Relaxed structures: In2Ge2O7

In In2Ge2O7, one Ge atom in 8 was replaced by P, Cu or Au. All runs used one cell of 44 atoms, in which the atoms and the lattice relaxed.

P substituting for Ge in In2Ge2O7 (Fd-3m), 1 in 8, relaxed in r2SCAN:
{"group": "P2/m", "cell": {"a": 6.863, "b": 6.89, "c": 9.73, "beta": 90.34}, "sites": [["Ge", "1d", 0.5, 0, 0], ["Ge", "1f", 0, 0.5, 0.5], ["Ge", "1h", 0.5, 0.5, 0.5], ["Ge", "4o", 0.251, 0.2469, 0.2484], ["In", "1b", 0, 0.5, 0], ["In", "1c", 0, 0, 0.5], ["In", "1e", 0.5, 0.5, 0], ["In", "1g", 0.5, 0, 0.5], ["In", "4o", 0.2512, 0.2522, 0.7472], ["O", "2m", 0.2333, 0, 0.9329], ["O", "2m", 0.2511, 0, 0.6263], ["O", "2m", 0.253, 0, 0.3289], ["O", "2n", 0.2411, 0.5, 0.1669], ["O", "2n", 0.246, 0.5, 0.8737], ["O", "2n", 0.2494, 0.5, 0.5756], ["O", "4o", 0.0435, 0.2961, 0.3703], ["O", "4o", 0.0517, 0.1841, 0.1163], ["O", "4o", 0.4523, 0.299, 0.3742], ["O", "4o", 0.4617, 0.2014, 0.1267], ["P", "1a", 0, 0, 0]]}

P substituting for Ge in In2Ge2O7 (Fd-3m), 1 in 8, relaxed in PBEsol:
{"group": "P2/m", "cell": {"a": 6.878, "b": 6.905, "c": 9.752, "beta": 90.31}, "sites": [["Ge", "1d", 0.5, 0, 0], ["Ge", "1f", 0, 0.5, 0.5], ["Ge", "1h", 0.5, 0.5, 0.5], ["Ge", "4o", 0.2511, 0.2467, 0.2483], ["In", "1b", 0, 0.5, 0], ["In", "1c", 0, 0, 0.5], ["In", "1e", 0.5, 0.5, 0], ["In", "1g", 0.5, 0, 0.5], ["In", "4o", 0.251, 0.2522, 0.7473], ["O", "2m", 0.2331, 0, 0.9326], ["O", "2m", 0.2509, 0, 0.6264], ["O", "2m", 0.2532, 0, 0.3301], ["O", "2n", 0.241, 0.5, 0.1658], ["O", "2n", 0.2459, 0.5, 0.8737], ["O", "2n", 0.2494, 0.5, 0.5768], ["O", "4o", 0.0425, 0.2951, 0.3703], ["O", "4o", 0.051, 0.1845, 0.1163], ["O", "4o", 0.4533, 0.298, 0.3742], ["O", "4o", 0.4633, 0.2025, 0.1269], ["P", "1a", 0, 0, 0]]}

Cu substituting for Ge in In2Ge2O7 (Fd-3m), 1 in 8, spin-polarized, relaxed in r2SCAN:
{"group": "P2/m", "cell": {"a": 6.945, "b": 6.846, "c": 9.722, "beta": 90.3}, "sites": [["Cu", "1g", 0.5, 0, 0.5], ["Ge", "1b", 0, 0.5, 0], ["Ge", "1c", 0, 0, 0.5], ["Ge", "1e", 0.5, 0.5, 0], ["Ge", "4o", 0.2517, 0.249, 0.2502], ["In", "1a", 0, 0, 0], ["In", "1d", 0.5, 0, 0], ["In", "1f", 0, 0.5, 0.5], ["In", "1h", 0.5, 0.5, 0.5], ["In", "4o", 0.2491, 0.2478, 0.7489], ["O", "2m", 0.2393, 0, 0.5908], ["O", "2m", 0.249, 0, 0.8791], ["O", "2m", 0.2508, 0, 0.1733], ["O", "2n", 0.248, 0.5, 0.6247], ["O", "2n", 0.2498, 0.5, 0.9221], ["O", "2n", 0.2586, 0.5, 0.3273], ["O", "4o", 0.047, 0.296, 0.126], ["O", "4o", 0.0566, 0.207, 0.3786], ["O", "4o", 0.4544, 0.2948, 0.1252], ["O", "4o", 0.4596, 0.2053, 0.3753]]}

Cu substituting for Ge in In2Ge2O7 (Fd-3m), 1 in 8, spin-polarized, relaxed in PBEsol:
{"group": "P2/m", "cell": {"a": 6.957, "b": 6.862, "c": 9.743, "beta": 90.36}, "sites": [["Cu", "1g", 0.5, 0, 0.5], ["Ge", "1b", 0, 0.5, 0], ["Ge", "1c", 0, 0, 0.5], ["Ge", "1e", 0.5, 0.5, 0], ["Ge", "4o", 0.2521, 0.2488, 0.2504], ["In", "1a", 0, 0, 0], ["In", "1d", 0.5, 0, 0], ["In", "1f", 0, 0.5, 0.5], ["In", "1h", 0.5, 0.5, 0.5], ["In", "4o", 0.2489, 0.2478, 0.7488], ["O", "2m", 0.2396, 0, 0.5915], ["O", "2m", 0.2489, 0, 0.8791], ["O", "2m", 0.2509, 0, 0.1722], ["O", "2n", 0.2478, 0.5, 0.6248], ["O", "2n", 0.2497, 0.5, 0.9212], ["O", "2n", 0.2587, 0.5, 0.3285], ["O", "4o", 0.0462, 0.2951, 0.1261], ["O", "4o", 0.0556, 0.208, 0.3786], ["O", "4o", 0.4556, 0.2939, 0.1253], ["O", "4o", 0.4608, 0.2059, 0.3755]]}

Au substituting for Ge in In2Ge2O7 (Fd-3m), 1 in 8, spin-polarized, relaxed in r2SCAN:
{"group": "P2/m", "cell": {"a": 7.014, "b": 6.86, "c": 9.79, "beta": 90.27}, "sites": [["Au", "1e", 0.5, 0.5, 0], ["Ge", "1b", 0, 0.5, 0], ["Ge", "1c", 0, 0, 0.5], ["Ge", "1g", 0.5, 0, 0.5], ["Ge", "4o", 0.2544, 0.249, 0.2499], ["In", "1a", 0, 0, 0], ["In", "1d", 0.5, 0, 0], ["In", "1f", 0, 0.5, 0.5], ["In", "1h", 0.5, 0.5, 0.5], ["In", "4o", 0.2479, 0.2482, 0.7443], ["O", "2m", 0.2404, 0, 0.8735], ["O", "2m", 0.2486, 0, 0.5769], ["O", "2m", 0.2573, 0, 0.1778], ["O", "2n", 0.2193, 0.5, 0.8877], ["O", "2n", 0.2505, 0.5, 0.6144], ["O", "2n", 0.2586, 0.5, 0.3218], ["O", "4o", 0.045, 0.2065, 0.3724], ["O", "4o", 0.0801, 0.2931, 0.1116], ["O", "4o", 0.4519, 0.204, 0.3779], ["O", "4o", 0.4734, 0.2804, 0.1307]]}

Au substituting for Ge in In2Ge2O7 (Fd-3m), 1 in 8, spin-polarized, relaxed in PBEsol:
{"group": "P2/m", "cell": {"a": 7.02, "b": 6.879, "c": 9.806, "beta": 90.1}, "sites": [["Au", "1e", 0.5, 0.5, 0], ["Ge", "1b", 0, 0.5, 0], ["Ge", "1c", 0, 0, 0.5], ["Ge", "1g", 0.5, 0, 0.5], ["Ge", "4o", 0.2545, 0.2491, 0.2499], ["In", "1a", 0, 0, 0], ["In", "1d", 0.5, 0, 0], ["In", "1f", 0, 0.5, 0.5], ["In", "1h", 0.5, 0.5, 0.5], ["In", "4o", 0.2467, 0.2483, 0.7448], ["O", "2m", 0.241, 0, 0.8735], ["O", "2m", 0.2486, 0, 0.5778], ["O", "2m", 0.2578, 0, 0.1761], ["O", "2n", 0.2216, 0.5, 0.8889], ["O", "2n", 0.25, 0.5, 0.6151], ["O", "2n", 0.2577, 0.5, 0.3234], ["O", "4o", 0.0445, 0.2069, 0.3725], ["O", "4o", 0.0766, 0.292, 0.1127], ["O", "4o", 0.4534, 0.205, 0.3775], ["O", "4o", 0.4735, 0.2809, 0.1301]]}
